Relaxed structures from a DFT study of Mo on Zn's site in ZnO (P63mc)

They can include metastable forms and reference structures, such as a clean host or a free molecule. Learned potentials proposed many of the starting structures, and made any amorphous part.

A periodic cell (MoO36Zn35, charge +4), relaxed in r2SCAN:
72
Lattice="9.7064 0 0 4.8532 8.406 0 0 0 10.4233" pbc="T T T"
Zn 3.388 1.944 0.044
Zn 6.338 1.938 0.04
Zn 7.972 4.766 0.044
Zn 11.466 4.761 0.046
Zn 6.5 7.314 0.043
Zn 12.937 7.321 0.04
Zn 9.722 7.48 0.031
O 9.713 1.868 1.74
O 4.853 4.667 1.936
O 3.217 1.865 1.964
O 6.493 1.866 1.964
O 8.098 4.655 1.965
O 11.316 4.651 1.966
O 6.466 7.482 1.964
O 9.71 7.471 1.984
O 12.954 7.485 1.964
Zn 4.853 0.926 2.623
Zn 3.255 3.743 2.627
Zn 6.448 3.743 2.624
Zn 4.853 6.509 2.626
Zn 8.099 6.541 2.629
Zn 11.319 6.539 2.624
Zn 1.792 0.826 2.74
Zn 7.916 0.83 2.741
Zn 9.704 3.941 2.747
O 1.617 0.938 4.641
O 4.86 0.941 4.571
O 8.101 0.941 4.641
O 3.244 3.74 4.575
O 6.477 3.742 4.572
O 9.711 3.734 4.649
O 4.862 6.538 4.573
O 8.101 6.544 4.578
O 11.335 6.54 4.573
Zn 3.278 1.896 5.211
Zn 6.44 1.9 5.213
Zn 9.713 1.871 5.231
Zn 4.862 4.673 5.205
Zn 8.053 4.697 5.218
Zn 11.373 4.693 5.215
Zn 6.477 7.428 5.214
Zn 12.955 7.429 5.213
Zn 9.723 7.481 5.198
O 3.249 1.877 7.199
O 6.459 1.877 7.201
O 4.856 4.669 7.179
O 8.075 4.672 7.206
O 11.341 4.671 7.202
O 6.473 7.454 7.202
O 9.711 7.469 7.169
O 12.947 7.452 7.201
O 9.707 1.865 7.304
Zn 1.664 0.907 7.575
Zn 8.043 0.905 7.578
Zn 9.709 3.783 7.573
Zn 4.853 0.91 7.776
Zn 3.256 3.743 7.783
Zn 6.453 3.742 7.786
Zn 4.855 6.516 7.783
Zn 8.11 6.545 7.776
Zn 11.308 6.543 7.778
O 4.858 0.919 9.769
O 3.232 3.733 9.774
O 6.5 3.732 9.777
O 11.316 6.547 9.771
O 4.865 6.565 9.775
O 8.122 6.552 9.768
O 1.488 1.029 9.858
O 8.223 1.015 9.852
O 9.726 3.569 9.862
Mo 9.702 1.86 10.402
Zn 4.867 4.678 10.399

A periodic cell (MoO36Zn35, charge +2, atomic moments summing to 1.9 μB), relaxed in r2SCAN:
72
Lattice="9.7064 0 0 4.8532 8.406 0 0 0 10.4233" pbc="T T T"
Zn 3.329 1.899 0.043
Zn 6.399 1.902 0.041
Zn 8.031 4.738 0.042
Zn 11.402 4.733 0.043
Zn 6.501 7.388 0.041
Zn 12.935 7.39 0.041
Zn 9.718 7.478 0.006
O 9.706 1.865 1.813
O 3.226 1.865 1.987
O 6.479 1.863 1.988
O 4.856 4.668 1.951
O 8.096 4.658 1.987
O 11.322 4.657 1.988
O 6.469 7.478 1.987
O 9.705 7.468 1.968
O 12.944 7.475 1.988
Zn 1.641 0.917 2.64
Zn 4.849 0.919 2.62
Zn 8.059 0.913 2.64
Zn 3.252 3.739 2.622
Zn 6.455 3.737 2.621
Zn 9.708 3.76 2.643
Zn 4.852 6.52 2.621
Zn 8.096 6.538 2.624
Zn 11.311 6.537 2.62
O 4.863 0.936 4.58
O 1.6 0.955 4.6
O 8.123 0.951 4.598
O 3.249 3.742 4.582
O 6.478 3.74 4.582
O 9.717 3.708 4.602
O 4.863 6.539 4.582
O 8.098 6.541 4.585
O 11.332 6.543 4.581
Zn 3.258 1.882 5.193
Zn 6.472 1.879 5.195
Zn 4.865 4.675 5.215
Zn 8.089 4.677 5.197
Zn 11.349 4.681 5.194
Zn 6.479 7.467 5.196
Zn 9.717 7.478 5.203
Zn 12.953 7.464 5.196
Zn 9.714 1.87 5.299
O 3.245 1.877 7.18
O 6.464 1.876 7.181
O 4.857 4.67 7.192
O 8.081 4.671 7.183
O 11.338 4.67 7.181
O 6.471 7.46 7.182
O 9.71 7.472 7.179
O 12.947 7.457 7.181
O 9.706 1.864 7.366
Zn 1.683 0.897 7.725
Zn 8.024 0.893 7.725
Zn 9.709 3.804 7.723
Zn 4.853 0.926 7.787
Zn 3.247 3.739 7.804
Zn 6.464 3.738 7.803
Zn 4.855 6.528 7.802
Zn 8.097 6.54 7.783
Zn 11.319 6.538 7.787
O 1.636 0.938 9.811
O 4.862 0.929 9.774
O 8.081 0.929 9.812
O 3.234 3.732 9.792
O 6.498 3.732 9.79
O 9.719 3.747 9.809
O 8.108 6.548 9.769
O 11.326 6.545 9.774
O 4.864 6.562 9.79
Mo 9.709 1.866 10.249
Zn 4.869 4.678 10.406

A periodic cell (MoO36Zn35, charge +3, atomic moments summing to 0.9 μB), relaxed in r2SCAN:
72
Lattice="9.7064 0 0 4.8532 8.406 0 0 0 10.4233" pbc="T T T"
Zn 8.033 4.744 0.032
Zn 11.428 4.73 0.047
Zn 12.929 7.334 0.046
Zn 6.513 7.367 0.033
Zn 9.724 7.485 0.017
Zn 3.357 1.94 0.051
Zn 6.351 1.939 0.051
O 9.693 1.842 1.768
O 4.859 4.675 1.945
O 3.213 1.868 1.985
O 6.478 1.87 1.986
O 11.315 4.646 1.981
O 8.109 4.652 1.967
O 6.473 7.482 1.966
O 9.707 7.473 1.973
O 12.944 7.475 1.98
Zn 4.841 0.923 2.622
Zn 3.257 3.747 2.625
Zn 6.459 3.75 2.623
Zn 4.858 6.521 2.624
Zn 8.102 6.535 2.623
Zn 11.304 6.528 2.62
Zn 1.69 0.878 2.686
Zn 7.976 0.867 2.699
Zn 9.706 3.803 2.681
O 1.601 0.949 4.62
O 4.859 0.938 4.576
O 8.106 0.945 4.626
O 3.251 3.744 4.579
O 6.481 3.745 4.578
O 9.715 3.708 4.617
O 4.863 6.544 4.579
O 8.099 6.541 4.579
O 11.329 6.54 4.575
Zn 3.264 1.889 5.195
Zn 6.449 1.893 5.202
Zn 4.866 4.678 5.21
Zn 8.082 4.683 5.202
Zn 11.356 4.683 5.195
Zn 12.948 7.442 5.203
Zn 6.481 7.452 5.203
Zn 9.718 7.48 5.2
Zn 9.709 1.867 5.277
O 3.245 1.882 7.185
O 6.458 1.88 7.195
O 4.86 4.674 7.187
O 8.087 4.669 7.189
O 11.339 4.666 7.183
O 6.476 7.461 7.192
O 9.712 7.476 7.175
O 12.944 7.45 7.195
O 9.696 1.849 7.353
Zn 8.021 0.892 7.647
Zn 1.677 0.905 7.658
Zn 9.713 3.785 7.668
Zn 4.847 0.923 7.785
Zn 3.253 3.746 7.795
Zn 6.464 3.747 7.793
Zn 4.859 6.526 7.791
Zn 8.108 6.539 7.772
Zn 11.308 6.532 7.781
O 4.856 0.932 9.776
O 1.585 1.038 9.826
O 9.759 3.63 9.801
O 6.511 3.743 9.782
O 3.251 3.75 9.783
O 11.317 6.535 9.773
O 4.873 6.583 9.782
O 8.121 6.55 9.764
O 8.122 0.978 9.88
Mo 9.692 1.833 10.321
Zn 4.882 4.69 10.404

A periodic cell (MoO36Zn35, charge +3, atomic moments summing to 0.9 μB), relaxed in r2SCAN:
72
Lattice="9.7064 0 0 4.8532 8.406 0 0 0 10.4233" pbc="T T T"
Zn 8.003 4.745 0.043
Zn 6.489 7.365 0.044
Zn 3.315 1.936 0.054
Zn 6.299 1.94 0.059
Zn 11.397 4.723 0.052
Zn 12.905 7.298 0.065
O 9.685 1.868 1.708
O 4.832 4.676 1.94
O 3.219 1.881 1.991
O 6.444 1.88 1.992
O 8.058 4.67 1.98
O 11.314 4.667 1.989
O 6.448 7.464 1.981
O 9.687 7.471 1.951
O 12.921 7.466 1.995
Zn 1.639 0.907 2.558
Zn 4.824 0.911 2.619
Zn 8.003 0.901 2.591
Zn 3.238 3.751 2.628
Zn 6.425 3.757 2.625
Zn 9.682 3.783 2.554
Zn 4.833 6.515 2.624
Zn 8.085 6.544 2.625
Zn 11.277 6.538 2.626
O 9.686 3.742 4.549
O 1.596 0.935 4.553
O 4.837 0.929 4.579
O 8.078 0.934 4.58
O 3.225 3.738 4.585
O 6.454 3.737 4.583
O 4.846 6.536 4.582
O 8.08 6.542 4.583
O 11.308 6.54 4.584
Zn 9.694 1.88 4.879
Zn 3.241 1.881 5.186
Zn 6.425 1.885 5.186
Zn 4.841 4.67 5.214
Zn 8.051 4.685 5.189
Zn 11.331 4.681 5.187
Zn 6.463 7.45 5.192
Zn 12.935 7.432 5.189
Zn 9.696 7.474 5.204
O 3.201 1.87 7.174
O 6.444 1.876 7.179
O 4.832 4.668 7.188
O 8.061 4.66 7.175
O 11.306 4.655 7.171
O 6.441 7.473 7.18
O 9.688 7.469 7.176
O 12.929 7.465 7.181
Zn 7.996 0.895 7.633
Zn 1.661 0.893 7.716
Zn 9.683 3.823 7.724
Zn 4.821 0.92 7.772
Zn 3.225 3.737 7.792
Zn 6.436 3.743 7.795
Zn 4.834 6.521 7.793
Zn 8.074 6.538 7.767
Zn 11.293 6.53 7.771
O 9.664 1.855 7.964
O 4.818 0.933 9.759
O 3.218 3.744 9.774
O 6.481 3.736 9.779
O 8.088 6.543 9.75
O 11.294 6.526 9.757
O 4.848 6.571 9.777
O 1.583 0.979 9.915
O 9.709 3.694 9.894
O 8.05 0.928 9.973
Mo 9.622 1.815 10.141
Zn 4.85 4.682 10.4
Zn 9.695 7.476 10.413

A periodic cell (MoO36Zn35, charge +2, atomic moments summing to 1.9 μB), relaxed in r2SCAN:
72
Lattice="9.7064 0 0 4.8532 8.406 0 0 0 10.4233" pbc="T T T"
Zn 9.711 7.466 0.002
Zn 3.318 1.888 0.054
Zn 6.392 1.888 0.055
Zn 8.032 4.719 0.059
Zn 11.401 4.719 0.06
Zn 6.498 7.374 0.052
Zn 12.928 7.374 0.059
O 9.705 1.851 1.758
O 3.222 1.855 1.999
O 6.478 1.852 2.001
O 8.095 4.646 2.002
O 11.316 4.646 2.002
O 4.853 4.657 1.952
O 6.467 7.465 1.996
O 9.702 7.461 1.963
O 12.942 7.466 2.004
Zn 1.617 0.915 2.623
Zn 4.846 0.907 2.622
Zn 8.08 0.917 2.632
Zn 3.251 3.731 2.627
Zn 6.45 3.728 2.624
Zn 9.704 3.716 2.628
Zn 4.85 6.506 2.623
Zn 8.099 6.53 2.625
Zn 11.302 6.529 2.621
O 1.592 0.94 4.6
O 4.859 0.924 4.585
O 8.129 0.942 4.609
O 3.247 3.733 4.588
O 6.471 3.732 4.587
O 9.713 3.685 4.605
O 4.857 6.522 4.585
O 8.1 6.529 4.587
O 11.32 6.533 4.584
Zn 3.253 1.871 5.191
Zn 6.468 1.87 5.191
Zn 4.86 4.664 5.232
Zn 8.086 4.665 5.194
Zn 11.342 4.67 5.191
Zn 6.476 7.446 5.189
Zn 12.947 7.444 5.19
Zn 9.711 7.469 5.217
Zn 9.718 1.856 5.303
O 3.243 1.866 7.178
O 6.46 1.865 7.181
O 4.851 4.655 7.209
O 8.07 4.657 7.182
O 11.339 4.664 7.179
O 6.463 7.434 7.177
O 12.944 7.439 7.179
O 9.705 7.463 7.194
O 9.709 1.854 7.484
Zn 1.7 0.863 7.723
Zn 8.01 0.87 7.715
Zn 9.707 3.82 7.728
Zn 4.849 0.919 7.8
Zn 3.238 3.726 7.812
Zn 6.458 3.723 7.818
Zn 4.848 6.512 7.816
Zn 8.091 6.524 7.792
Zn 11.315 6.528 7.799
O 1.647 0.914 9.813
O 4.856 0.922 9.783
O 8.058 0.902 9.818
O 3.226 3.718 9.798
O 6.495 3.719 9.802
O 9.716 3.749 9.815
O 8.102 6.529 9.776
O 11.323 6.529 9.784
O 4.857 6.551 9.8
Mo 9.7 1.85 10.154
Zn 4.861 4.663 10.41

A periodic cell (MoO70Zn69, charge +4), relaxed in r2SCAN:
140
Lattice="9.7064 5.604 -5.2116 3.2355 11.208 5.2116 11.3242 -2.802 5.2116" pbc="T T T"
O 9.706 7.47 -3.5
O 8.11 4.677 -3.275
O 11.308 4.683 -3.266
Zn 6.465 3.713 -2.623
Zn 9.711 3.72 -2.582
Zn 7.899 6.426 -2.521
Zn 11.512 6.435 -2.511
O 6.477 3.743 -0.658
O 16.156 3.721 -0.666
O 1.483 1.015 -0.591
O 9.703 3.765 -0.629
O 12.923 3.756 -0.648
O 8.101 6.544 -0.636
O 14.547 6.547 -0.636
O 11.322 6.556 -0.625
O 9.722 9.328 -0.624
O 12.95 9.343 -0.605
O 11.329 12.123 -0.637
Zn 6.488 1.882 -0.015
Zn 9.679 1.901 -0.028
Zn 12.966 1.897 -0.042
Zn 3.437 1.951 0.037
Zn 4.888 4.688 -0.01
Zn 8.08 4.666 0.024
Zn 11.32 4.676 0.021
Zn 14.533 4.681 -0.023
Zn 17.594 4.755 0.02
Zn 6.464 7.464 0.023
Zn 9.706 7.471 0.028
Zn 12.952 7.489 0.045
Zn 16.134 7.502 0.011
Zn 8.092 10.265 0.02
Zn 11.345 10.271 0.047
Zn 14.568 10.277 0.049
Zn 12.948 13.02 0.01
O 16.207 1.882 1.948
O 14.576 4.684 1.947
O 17.812 4.682 1.939
O 19.417 7.45 1.946
O 9.729 13.08 1.946
O 4.824 -0.914 1.964
O 3.222 1.883 1.954
O 6.45 1.892 1.956
O 9.686 1.889 1.98
O 12.974 1.889 1.969
O 1.625 4.648 1.953
O 4.836 4.658 1.953
O 8.072 4.673 1.978
O 11.326 4.679 1.977
O 6.466 7.454 1.978
O 9.701 7.468 1.98
O 12.943 7.478 2.005
O 16.19 7.472 1.981
O 8.097 10.268 1.977
O 11.331 10.27 2.006
O 14.557 10.272 2.029
O 17.784 10.259 1.978
O 12.95 13.086 1.98
O 16.159 13.072 1.978
Zn 11.331 0.996 2.323
Zn 4.879 0.937 2.612
Zn 8.056 0.958 2.563
Zn 14.596 0.951 2.563
Zn 16.155 3.737 2.591
Zn 6.457 3.754 2.616
Zn 9.699 3.775 2.585
Zn 12.955 3.775 2.569
Zn 4.864 6.514 2.616
Zn 8.087 6.536 2.61
Zn 11.319 6.546 2.608
Zn 14.563 6.542 2.599
Zn 17.784 6.548 2.631
Zn 6.501 9.311 2.584
Zn 9.712 9.33 2.608
Zn 12.938 9.335 2.647
Zn 16.176 9.335 2.635
Zn 19.398 9.362 2.599
Zn 8.131 12.131 2.568
Zn 11.332 12.14 2.599
Zn 14.556 12.141 2.636
Zn 17.783 12.134 2.582
Zn 16.19 14.919 2.599
Zn 3.258 3.748 2.657
Zn 21.035 6.751 2.702
O 14.555 0.929 4.55
O 8.103 12.129 4.549
O 21.008 12.128 4.545
O 9.84 -1.792 4.614
O 11.327 0.775 4.62
O 8.079 0.937 4.553
O 6.467 3.743 4.589
O 16.188 3.734 4.554
O 9.709 3.751 4.564
O 12.938 3.753 4.55
O 4.86 6.528 4.588
O 8.091 6.538 4.58
O 11.315 6.532 4.582
O 14.569 6.53 4.576
O 17.82 6.518 4.583
O 3.234 9.327 4.552
O 6.486 9.332 4.563
O 9.698 9.334 4.582
O 16.188 9.327 4.638
O 19.424 9.311 4.564
O 17.789 12.137 4.565
O 11.323 12.153 4.576
O 14.555 12.154 4.639
O 12.935 9.335 4.652
Mo 11.32 -0.939 5.142
Zn 9.534 1.988 5.237
Zn 13.115 1.998 5.248
Zn 8.071 4.693 5.213
Zn 11.322 4.681 5.202
Zn 14.581 4.676 5.197
Zn 6.483 7.443 5.214
Zn 12.939 7.429 5.174
Zn 16.193 7.429 5.183
Zn 9.702 7.469 5.2
Zn 4.872 10.062 5.237
Zn 21.031 10.242 5.189
Zn 8.098 10.265 5.202
Zn 11.286 10.292 5.174
Zn 14.564 10.273 5.165
Zn 17.835 10.278 5.169
Zn 22.622 12.856 5.229
Zn 19.395 13.064 5.184
O 11.328 4.633 7.176
O 14.571 4.637 7.168
O 12.939 7.435 7.189
O 16.185 7.441 7.191
O 9.695 7.465 7.179
O 11.291 10.29 7.19
O 17.83 10.287 7.18
O 14.562 10.274 7.286
Zn 12.886 9.307 7.524
Zn 16.235 9.312 7.535
Zn 12.959 3.753 7.823
Zn 11.292 6.505 7.774
Zn 14.563 6.495 7.773
Zn 9.664 9.327 7.775

A periodic cell (MoO70Zn69, charge +2, atomic moments summing to 1.9 μB), relaxed in r2SCAN:
140
Lattice="9.7064 5.604 -5.2116 3.2355 11.208 5.2116 11.3242 -2.802 5.2116" pbc="T T T"
O 9.706 7.471 -3.435
O 8.102 4.676 -3.239
O 11.315 4.678 -3.227
Zn 6.473 3.732 -2.604
Zn 9.709 3.727 -2.579
Zn 8.063 6.522 -2.598
Zn 11.348 6.526 -2.594
O 8.107 6.548 -0.65
O 1.62 0.925 -0.601
O 6.472 3.74 -0.634
O 9.705 3.746 -0.612
O 12.932 3.744 -0.62
O 16.159 3.726 -0.646
O 14.556 6.549 -0.621
O 11.318 6.554 -0.644
O 9.718 9.326 -0.645
O 12.952 9.345 -0.603
O 11.334 12.131 -0.623
Zn 3.333 1.903 0.036
Zn 6.481 1.876 -0.001
Zn 9.69 1.882 0.006
Zn 12.954 1.882 0.002
Zn 4.866 4.676 -0.001
Zn 8.084 4.678 0.009
Zn 11.321 4.686 0.008
Zn 14.544 4.684 -0.006
Zn 17.684 4.698 0.027
Zn 6.475 7.462 0.008
Zn 9.71 7.474 0.026
Zn 12.941 7.481 0.024
Zn 16.159 7.493 0.02
Zn 8.101 10.262 0.008
Zn 11.333 10.267 0.024
Zn 14.567 10.277 0.041
Zn 12.952 13.048 0.019
O 4.833 -0.921 1.975
O 3.221 1.878 1.983
O 6.455 1.879 1.976
O 9.682 1.884 1.997
O 12.963 1.884 1.991
O 16.192 1.875 1.968
O 1.621 4.651 1.981
O 4.845 4.663 1.971
O 8.075 4.674 1.978
O 11.324 4.677 1.981
O 14.572 4.679 1.971
O 17.807 4.676 1.976
O 6.468 7.457 1.978
O 9.704 7.471 1.988
O 12.944 7.484 1.999
O 16.185 7.483 1.997
O 19.416 7.458 1.985
O 8.095 10.27 1.981
O 11.335 10.27 1.998
O 14.563 10.276 2.02
O 17.791 10.264 1.997
O 9.721 13.081 1.97
O 12.955 13.077 1.996
O 16.168 13.075 1.997
Zn 11.324 1.019 2.519
Zn 4.852 0.94 2.617
Zn 8.06 0.95 2.611
Zn 14.582 0.945 2.598
Zn 3.25 3.743 2.645
Zn 6.461 3.744 2.619
Zn 16.175 3.736 2.608
Zn 9.696 3.765 2.604
Zn 12.951 3.764 2.598
Zn 4.858 6.522 2.619
Zn 8.086 6.536 2.612
Zn 11.327 6.545 2.611
Zn 14.563 6.544 2.607
Zn 17.788 6.543 2.632
Zn 21.034 6.563 2.618
Zn 6.491 9.315 2.604
Zn 9.714 9.338 2.611
Zn 19.411 9.34 2.62
Zn 8.118 12.135 2.598
Zn 11.331 12.141 2.607
Zn 17.791 12.137 2.609
Zn 16.178 14.939 2.62
Zn 12.948 9.344 2.652
Zn 16.176 9.344 2.654
Zn 14.563 12.139 2.654
O 9.696 -1.875 4.604
O 8.089 0.931 4.593
O 11.32 0.941 4.609
O 14.551 0.927 4.579
O 6.472 3.743 4.595
O 12.942 3.745 4.577
O 16.182 3.733 4.578
O 9.704 3.754 4.582
O 4.861 6.534 4.595
O 8.094 6.54 4.587
O 11.329 6.542 4.59
O 14.564 6.535 4.587
O 17.803 6.53 4.599
O 3.235 9.339 4.591
O 6.486 9.327 4.582
O 9.714 9.341 4.589
O 19.416 9.326 4.591
O 8.096 12.136 4.577
O 11.325 12.147 4.587
O 17.789 12.137 4.589
O 21.015 12.128 4.565
O 16.167 9.343 4.654
O 12.964 9.353 4.651
O 14.558 12.131 4.654
Mo 11.322 -0.932 5.001
Zn 13.023 1.935 5.246
Zn 8.076 4.689 5.229
Zn 11.325 4.68 5.211
Zn 14.573 4.674 5.211
Zn 6.482 7.45 5.229
Zn 9.708 7.472 5.206
Zn 12.949 7.461 5.206
Zn 16.181 7.45 5.218
Zn 8.099 10.268 5.21
Zn 11.318 10.286 5.206
Zn 17.814 10.276 5.213
Zn 21.037 10.25 5.205
Zn 22.619 12.963 5.237
Zn 19.405 13.068 5.202
Zn 9.618 1.947 5.252
Zn 4.878 10.156 5.251
Zn 14.568 10.278 5.302
O 11.326 4.644 7.188
O 14.563 4.649 7.188
O 12.944 7.444 7.2
O 16.18 7.443 7.208
O 9.7 7.468 7.187
O 11.301 10.29 7.2
O 17.819 10.282 7.202
O 14.56 10.274 7.406
Zn 12.867 9.297 7.725
Zn 16.251 9.296 7.73
Zn 12.948 3.729 7.827
Zn 11.306 6.513 7.794
Zn 14.56 6.504 7.82
Zn 9.677 9.335 7.795

A periodic cell (MoO70Zn69, charge +3, atomic moments summing to 0.9 μB), relaxed in r2SCAN:
140
Lattice="9.7064 5.604 -5.2116 3.2355 11.208 5.2116 11.3242 -2.802 5.2116" pbc="T T T"
O 9.7 7.449 -3.468
O 8.104 4.677 -3.247
O 11.313 4.684 -3.245
Zn 6.466 3.723 -2.603
Zn 9.712 3.725 -2.577
Zn 11.409 6.491 -2.555
Zn 7.989 6.477 -2.549
O 1.584 1.023 -0.596
O 6.477 3.742 -0.638
O 12.928 3.747 -0.628
O 16.154 3.726 -0.647
O 9.706 3.754 -0.616
O 8.103 6.544 -0.634
O 14.553 6.548 -0.619
O 11.318 6.555 -0.632
O 9.721 9.321 -0.634
O 12.949 9.345 -0.597
O 11.333 12.131 -0.628
Zn 3.387 1.933 0.042
Zn 6.486 1.878 -0.003
Zn 9.687 1.887 -0.005
Zn 12.96 1.884 -0.011
Zn 4.878 4.684 0.001
Zn 8.084 4.669 0.023
Zn 11.323 4.68 0.02
Zn 14.535 4.684 -0.004
Zn 17.626 4.739 0.041
Zn 6.469 7.466 0.022
Zn 9.706 7.469 0.037
Zn 12.946 7.485 0.039
Zn 16.149 7.5 0.02
Zn 8.1 10.264 0.017
Zn 11.336 10.272 0.037
Zn 14.567 10.28 0.048
Zn 12.95 13.041 0.016
O 4.828 -0.917 1.977
O 3.22 1.881 1.979
O 6.451 1.884 1.972
O 9.685 1.881 1.992
O 12.963 1.88 1.985
O 16.2 1.88 1.963
O 1.618 4.635 1.966
O 4.842 4.662 1.969
O 8.075 4.671 1.987
O 11.325 4.675 1.985
O 14.57 4.678 1.97
O 17.807 4.677 1.975
O 19.424 7.44 1.966
O 6.469 7.456 1.986
O 9.704 7.469 1.993
O 12.943 7.48 2.007
O 16.188 7.476 1.994
O 8.099 10.27 1.983
O 11.334 10.271 2.005
O 14.561 10.275 2.027
O 17.793 10.255 1.992
O 9.723 13.082 1.964
O 12.952 13.084 1.99
O 16.166 13.074 1.992
Zn 11.324 0.994 2.443
Zn 4.861 0.94 2.623
Zn 14.589 0.948 2.581
Zn 8.058 0.956 2.592
Zn 6.458 3.747 2.625
Zn 16.163 3.735 2.612
Zn 9.699 3.763 2.6
Zn 12.95 3.761 2.594
Zn 4.86 6.518 2.624
Zn 8.088 6.533 2.617
Zn 11.325 6.542 2.615
Zn 14.562 6.541 2.609
Zn 17.788 6.547 2.637
Zn 6.501 9.314 2.6
Zn 9.716 9.335 2.615
Zn 16.177 9.34 2.645
Zn 19.409 9.335 2.61
Zn 8.121 12.135 2.59
Zn 11.331 12.142 2.607
Zn 14.56 12.141 2.645
Zn 17.787 12.129 2.599
Zn 16.184 14.929 2.615
Zn 3.254 3.747 2.657
Zn 21.037 6.613 2.653
Zn 12.944 9.34 2.651
O 11.35 0.829 4.581
O 8.087 0.94 4.579
O 14.564 0.936 4.564
O 6.47 3.746 4.598
O 9.711 3.74 4.579
O 12.937 3.736 4.573
O 16.185 3.737 4.577
O 4.861 6.536 4.598
O 8.093 6.537 4.591
O 11.324 6.534 4.593
O 14.565 6.529 4.589
O 17.811 6.527 4.598
O 6.488 9.337 4.58
O 9.711 9.337 4.592
O 16.178 9.333 4.647
O 19.422 9.317 4.58
O 3.238 9.35 4.577
O 8.101 12.133 4.57
O 11.325 12.148 4.587
O 14.557 12.141 4.646
O 17.79 12.135 4.581
O 21.012 12.131 4.561
O 9.731 -1.818 4.66
O 12.948 9.34 4.654
Mo 11.31 -0.971 5.073
Zn 9.6 1.95 5.244
Zn 13.048 1.939 5.237
Zn 8.078 4.685 5.225
Zn 11.325 4.676 5.211
Zn 14.571 4.669 5.21
Zn 6.484 7.449 5.226
Zn 12.944 7.445 5.197
Zn 16.184 7.44 5.205
Zn 9.706 7.469 5.207
Zn 4.881 10.123 5.248
Zn 21.034 10.247 5.201
Zn 8.106 10.268 5.214
Zn 11.308 10.288 5.199
Zn 14.565 10.274 5.233
Zn 17.825 10.273 5.194
Zn 22.618 12.907 5.245
Zn 19.398 13.069 5.199
O 11.327 4.634 7.186
O 14.563 4.64 7.185
O 12.937 7.436 7.207
O 16.183 7.442 7.208
O 9.696 7.465 7.188
O 11.293 10.288 7.207
O 17.821 10.282 7.194
O 14.55 10.258 7.343
Zn 12.87 9.297 7.623
Zn 16.238 9.305 7.645
Zn 12.95 3.724 7.822
Zn 11.292 6.502 7.789
Zn 14.563 6.497 7.798
Zn 9.665 9.327 7.795

A periodic cell (MoO70Zn69, charge +2, atomic moments summing to 1.9 μB), relaxed in r2SCAN:
140
Lattice="9.7064 5.604 -5.2116 3.2355 11.208 5.2116 11.3242 -2.802 5.2116" pbc="T T T"
O 9.709 7.467 -3.477
O 8.1 4.674 -3.229
O 11.317 4.675 -3.224
Zn 6.471 3.732 -2.597
Zn 9.71 3.726 -2.579
Zn 8.085 6.531 -2.613
Zn 11.335 6.529 -2.606
O 8.109 6.547 -0.66
O 11.317 6.553 -0.651
O 9.717 9.323 -0.65
O 1.63 0.918 -0.603
O 6.472 3.739 -0.627
O 9.706 3.744 -0.611
O 12.933 3.744 -0.616
O 16.161 3.725 -0.639
O 14.558 6.55 -0.611
O 12.952 9.344 -0.596
O 11.335 12.128 -0.614
Zn 3.332 1.901 0.047
Zn 6.481 1.876 0.004
Zn 9.687 1.881 0.009
Zn 12.958 1.883 0.005
Zn 4.865 4.675 0.004
Zn 8.085 4.68 0.007
Zn 11.321 4.687 0.007
Zn 14.546 4.684 -0.001
Zn 17.689 4.694 0.039
Zn 6.479 7.459 0.006
Zn 9.709 7.471 0.024
Zn 12.937 7.479 0.027
Zn 16.163 7.493 0.027
Zn 8.102 10.259 0.007
Zn 11.328 10.261 0.028
Zn 14.568 10.276 0.048
Zn 12.954 13.047 0.024
O 4.834 -0.921 1.981
O 3.223 1.875 1.992
O 6.456 1.877 1.982
O 9.678 1.886 1.999
O 12.967 1.886 1.992
O 16.189 1.872 1.974
O 1.619 4.649 1.99
O 4.845 4.661 1.976
O 8.076 4.674 1.978
O 11.325 4.677 1.982
O 14.573 4.678 1.975
O 17.808 4.672 1.984
O 6.472 7.452 1.977
O 9.704 7.469 1.987
O 12.943 7.485 2.003
O 16.186 7.484 2.005
O 19.419 7.454 1.99
O 8.097 10.269 1.981
O 11.337 10.267 2.004
O 14.565 10.275 2.029
O 17.789 10.258 2.006
O 9.721 13.081 1.975
O 12.959 13.073 2.003
O 16.167 13.071 2.007
Zn 11.324 1.033 2.518
Zn 4.853 0.94 2.626
Zn 8.06 0.948 2.619
Zn 14.58 0.943 2.606
Zn 6.462 3.744 2.622
Zn 16.176 3.734 2.614
Zn 9.695 3.768 2.607
Zn 12.952 3.765 2.603
Zn 4.86 6.52 2.623
Zn 8.088 6.533 2.617
Zn 11.326 6.544 2.613
Zn 14.562 6.542 2.608
Zn 17.791 6.54 2.634
Zn 21.034 6.539 2.607
Zn 6.5 9.306 2.606
Zn 9.715 9.336 2.613
Zn 19.414 9.334 2.622
Zn 8.12 12.133 2.604
Zn 11.331 12.14 2.608
Zn 17.794 12.133 2.612
Zn 16.179 14.939 2.623
Zn 3.249 3.741 2.652
Zn 12.952 9.344 2.662
Zn 16.172 9.342 2.67
Zn 14.562 12.133 2.67
O 9.691 -1.882 4.603
O 8.092 0.928 4.601
O 11.32 0.947 4.608
O 14.549 0.925 4.586
O 6.472 3.743 4.6
O 12.942 3.743 4.581
O 16.181 3.732 4.584
O 9.703 3.755 4.586
O 4.863 6.532 4.599
O 8.094 6.538 4.593
O 11.329 6.541 4.591
O 14.563 6.533 4.588
O 17.803 6.529 4.601
O 3.236 9.338 4.597
O 6.49 9.323 4.585
O 9.714 9.34 4.591
O 19.417 9.325 4.594
O 8.096 12.136 4.582
O 11.324 12.146 4.589
O 17.793 12.137 4.593
O 21.019 12.127 4.571
O 16.164 9.344 4.672
O 12.968 9.354 4.665
O 14.559 12.126 4.672
Mo 11.327 -0.935 4.941
Zn 8.076 4.687 5.236
Zn 11.326 4.678 5.215
Zn 14.573 4.673 5.216
Zn 6.482 7.448 5.237
Zn 16.18 7.445 5.218
Zn 9.708 7.472 5.21
Zn 12.948 7.457 5.208
Zn 21.038 10.249 5.211
Zn 8.1 10.268 5.216
Zn 11.316 10.286 5.209
Zn 17.818 10.276 5.216
Zn 22.622 12.963 5.249
Zn 19.409 13.067 5.21
Zn 9.623 1.946 5.257
Zn 13.021 1.933 5.256
Zn 4.881 10.155 5.254
Zn 14.567 10.277 5.321
O 11.328 4.642 7.192
O 14.564 4.647 7.194
O 12.944 7.436 7.201
O 16.184 7.431 7.209
O 9.702 7.466 7.191
O 11.296 10.29 7.203
O 17.824 10.282 7.204
O 14.562 10.27 7.47
Zn 12.854 9.286 7.722
Zn 16.267 9.281 7.729
Zn 12.949 3.726 7.836
Zn 11.305 6.508 7.802
Zn 14.561 6.502 7.828
Zn 9.674 9.332 7.802
